Computed properties of ScVNi2 (Pm)

This crystal was built from ScNbNi2 (Pm; itself made from NiTi by substitution) by replacing Nb by V.

The geometry is from PBEsol (VASP, 500 eV cutoff) under symmetry constraints.

Computing times, on virtual CPUs of a shared server
Method | k-points | One run
PBEsol (VASP) | 13×9×8 | 2.4 min on 1 CPU
MS2 (VASP) | 13×9×8 | 5.7 min on 2 CPUs
One run is the wall time to compute the 4-atom cell from scratch, at fixed geometry with those k-points, plus any analysis of its bands, orbitals and charges, which differs between methods.

The density of states is a broadened average over interpolated bands, and can be 20% or more from the value at the Fermi level itself. The properties listed below are for a state with no moment on Ni. The Fermi velocity is from interpolated bands, which at times puts it 10 to 20% too low.

The crystal is monoclinic (Pm). Its primitive cell in extended XYZ format, in Å:
4
Lattice="2.7202 0 0.2566 0 4.181 0 -0.9664 0 4.5906" pbc="T T T"
Sc 1.267 2.09 1.527
Ni 1.903 2.09 4.021
Ni -0.078 0 0.746
V 0.415 0 3.399

Property | PBEsol
Formation energy (eV/atom) | −0.190
Volume per atom (Å³) | 13.31
Density of states at E_F (states/eV per atom) | 1.04
Mean Fermi velocity (10⁵ m/s) | 1.9

It has no band gap in PBEsol, and the states at the Fermi level are mainly V d and Ni d.

The machine-learned potential PET-OMat-S relaxes the crystal into a higher symmetry, or very nearly so.